Crystal record: Mn3Co2Ni7 (Pmmm)

The starting structure is that of MnNi3 (Pm-3m), with 2/9 of the Ni replaced by Co in one ordered arrangement.

Method
VASP relaxed the cell in PBEsol, with PBE PAW potentials (Mn_pv, Co, Ni), a 500 eV cutoff, Gaussian smearing of 0.1 eV. A copy was also relaxed with the machine-learned potential PET-OMat-S.

Computing times, on virtual CPUs of a shared Intel Xeon server
Method | k-points | One run
PBEsol (VASP) | 9×9×3 | 3.6 min on 8 CPUs
LAK (VASP) | 9×9×3 | 14 min on 8 CPUs
PET-OMat-S | n/a | under 1 s on 1 CPU
One run is the wall time to compute the 12-atom cell from scratch, at fixed geometry with those k-points, plus any analysis of its bands, orbitals and charges, which differs between methods.

The formation energy's elemental references include antiferromagnetic fcc Mn. The spins were started parallel, and another order may lie lower. The k-mesh alone can make changes of about 3% in the density of states, so its trend here is hardly resolved.

Properties
Property | Method and value
Formation energy (eV/atom) | PBEsol gives −0.040, PET-OMat-S gives −0.076
Spin moment per atom (μB) | PBEsol gives 1.13
Volume per atom (Å³) | PBEsol gives 10.64, PET-OMat-S gives 11.23
Bulk modulus (GPa) | PET-OMat-S gives 166

It has no band gap in PBEsol, and the states at the Fermi level are mainly Ni d, Mn d and Co d. LAK in the program VASP disagrees on the spin moment per atom, giving 1.60 μB. Local-orbital LDA in the program CP2K has no result, as it didn't converge within the allowed steps.

Stability
At 0 K, PET-OMat-S finds no imaginary vibration in a supercell of 48 atoms.

Structure
The crystal is orthorhombic (Pmmm). Its primitive cell in JSON:
{"lattice_angstrom": [[3.4656, 0.0, 0.0], [0.0, 0.0, -3.5046], [0.0, 10.5146, 0.0]], "species": ["Mn", "Mn", "Mn", "Co", "Co", "Ni", "Ni", "Ni", "Ni", "Ni", "Ni", "Ni"], "fractional": [[0.0, 0.0, 0.8353], [0.0, 0.0, 0.1647], [0.0, 0.0, 0.5], [0.5, 0.0, 0.0], [0.5, 0.5, 0.5], [0.0, 0.5, 0.0], [0.5, 0.5, 0.8345], [0.0, 0.5, 0.3331], [0.5, 0.5, 0.1655], [0.5, 0.0, 0.3331], [0.0, 0.5, 0.6669], [0.5, 0.0, 0.6669]]}